Relaxed structures: Ti3ZrSi4

Biaxial strain was applied to Ti3ZrSi4 in the (010) plane. Positive strain is tensile. Indices refer to the conventional cell of the ordered crystal (Pmmm). The atoms and the rest of the lattice relaxed, so that the only stress is the imposed one.

Ti3ZrSi4 (Pmmm), -0.8% biaxial strain in the (010) plane, relaxed in PBEsol (Quantum ESPRESSO):
{"group": "Pmmm", "cell": {"a": 3.657, "b": 4.302, "c": 7.58}, "sites": [["Si", "2q", 0, 0, 0.2433], ["Si", "2t", 0.5, 0.5, 0.2393], ["Ti", "1b", 0.5, 0, 0], ["Ti", "1d", 0.5, 0, 0.5], ["Ti", "1e", 0, 0.5, 0], ["Zr", "1g", 0, 0.5, 0.5]]}

Ti3ZrSi4 (Pmmm), +0.8% biaxial strain in the (010) plane, relaxed in PBEsol (Quantum ESPRESSO):
{"group": "Pmmm", "cell": {"a": 3.716, "b": 4.207, "c": 7.702}, "sites": [["Si", "2q", 0, 0, 0.243], ["Si", "2t", 0.5, 0.5, 0.2401], ["Ti", "1b", 0.5, 0, 0], ["Ti", "1d", 0.5, 0, 0.5], ["Ti", "1e", 0, 0.5, 0], ["Zr", "1g", 0, 0.5, 0.5]]}

Ti3ZrSi4 (Pmmm), +1.6% biaxial strain in the (010) plane, relaxed in PBEsol (Quantum ESPRESSO):
{"group": "Pmmm", "cell": {"a": 3.746, "b": 4.161, "c": 7.763}, "sites": [["Si", "2q", 0, 0, 0.2429], ["Si", "2t", 0.5, 0.5, 0.2405], ["Ti", "1b", 0.5, 0, 0], ["Ti", "1d", 0.5, 0, 0.5], ["Ti", "1e", 0, 0.5, 0], ["Zr", "1g", 0, 0.5, 0.5]]}

Ti3ZrSi4 (Pmmm), +1.6% biaxial strain in the (010) plane, other dimensions held, relaxed in PBEsol (Quantum ESPRESSO):
{"group": "Pmmm", "cell": {"a": 3.746, "b": 4.253, "c": 7.763}, "sites": [["Si", "2q", 0, 0, 0.2431], ["Si", "2t", 0.5, 0.5, 0.2401], ["Ti", "1b", 0.5, 0, 0], ["Ti", "1d", 0.5, 0, 0.5], ["Ti", "1e", 0, 0.5, 0], ["Zr", "1g", 0, 0.5, 0.5]]}
